Relaxed structures: Hf3Nb2CN4

One point defect at a time was put into Hf3Nb2CN4: N vacancy (next to 3 Hf and 3 Nb); Nb vacancy; Nb-on-Hf antisite (site 2 of 2). The perfect cell has 40 atoms. Its lattice was held, and the atoms relaxed.

A neutral N vacancy (next to 3 Hf and 3 Nb) in Hf3Nb2CN4 (R-3m), 40-atom cell, relaxed in PBEsol:
{"group": "R3m", "cell": {"a": 6.317, "c": 38.776}, "sites": [["C", "3a", 0, 0, 0.0002], ["C", "9b", 0.1678, 0.3356, 0.3325], ["Hf", "3a", 0, 0, 0.0992], ["Hf", "3a", 0, 0, 0.4998], ["Hf", "3a", 0, 0, 0.9014], ["Hf", "9b", 0.0002, 0.5001, 0.0993], ["Hf", "9b", 0.0014, 0.5007, 0.9011], ["Hf", "9b", 0.0017, 0.5008, 0.5002], ["N", "3a", 0, 0, 0.2011], ["N", "3a", 0, 0, 0.3998], ["N", "3a", 0, 0, 0.7992], ["N", "9b", 0.0007, 0.5003, 0.3992], ["N", "9b", 0.0011, 0.5005, 0.7994], ["N", "9b", 0.1674, 0.3348, 0.5341], ["N", "9b", 0.1678, 0.3356, 0.9339], ["Nb", "3a", 0, 0, 0.3023], ["Nb", "3a", 0, 0, 0.6969], ["Nb", "9b", 0.1711, 0.3421, 0.6353], ["Nb", "9b", 0.1722, 0.3445, 0.0315]]}

A neutral Nb vacancy in Hf3Nb2CN4 (R-3m), 40-atom cell, relaxed in PBEsol:
{"group": "R3m", "cell": {"a": 6.317, "c": 38.776}, "sites": [["C", "3a", 0, 0, 0.9999], ["C", "9b", 0.0034, 0.5017, 0.9991], ["Hf", "3a", 0, 0, 0.0978], ["Hf", "3a", 0, 0, 0.5001], ["Hf", "3a", 0, 0, 0.9002], ["Hf", "9b", 0.001, 0.5005, 0.5], ["Hf", "9b", 0.0059, 0.5029, 0.9028], ["Hf", "9b", 0.1678, 0.3356, 0.4324], ["N", "3a", 0, 0, 0.2015], ["N", "3a", 0, 0, 0.3996], ["N", "3a", 0, 0, 0.6007], ["N", "3a", 0, 0, 0.7992], ["N", "9b", 0.0009, 0.5004, 0.7991], ["N", "9b", 0.0049, 0.5024, 0.2012], ["N", "9b", 0.013, 0.5065, 0.5991], ["N", "9b", 0.1684, 0.3368, 0.7327], ["Nb", "3a", 0, 0, 0.701], ["Nb", "9b", 0.0082, 0.5041, 0.3031], ["Nb", "9b", 0.1721, 0.3442, 0.0298]]}

A neutral Nb-on-Hf antisite (site 2 of 2) in Hf3Nb2CN4 (R-3m), 40-atom cell, relaxed in PBEsol:
{"group": "R3m", "cell": {"a": 6.317, "c": 38.776}, "sites": [["C", "3a", 0, 0, 0.5008], ["C", "9b", 0.1682, 0.3364, 0.8328], ["Hf", "3a", 0, 0, 0.5994], ["Hf", "3a", 0, 0, 0.9997], ["Hf", "9b", 0.0004, 0.5002, 0.401], ["Hf", "9b", 0.0044, 0.5022, 0.0006], ["Hf", "9b", 0.1668, 0.3337, 0.9326], ["N", "3a", 0, 0, 0.1005], ["N", "3a", 0, 0, 0.2992], ["N", "3a", 0, 0, 0.7007], ["N", "3a", 0, 0, 0.8996], ["N", "9b", 0.0012, 0.5006, 0.2997], ["N", "9b", 0.0076, 0.5038, 0.7006], ["N", "9b", 0.1669, 0.3338, 0.2329], ["N", "9b", 0.1691, 0.3383, 0.4338], ["Nb", "3a", 0, 0, 0.1975], ["Nb", "3a", 0, 0, 0.3996], ["Nb", "3a", 0, 0, 0.8035], ["Nb", "9b", 0.1674, 0.3348, 0.5315], ["Nb", "9b", 0.1717, 0.3435, 0.1344]]}
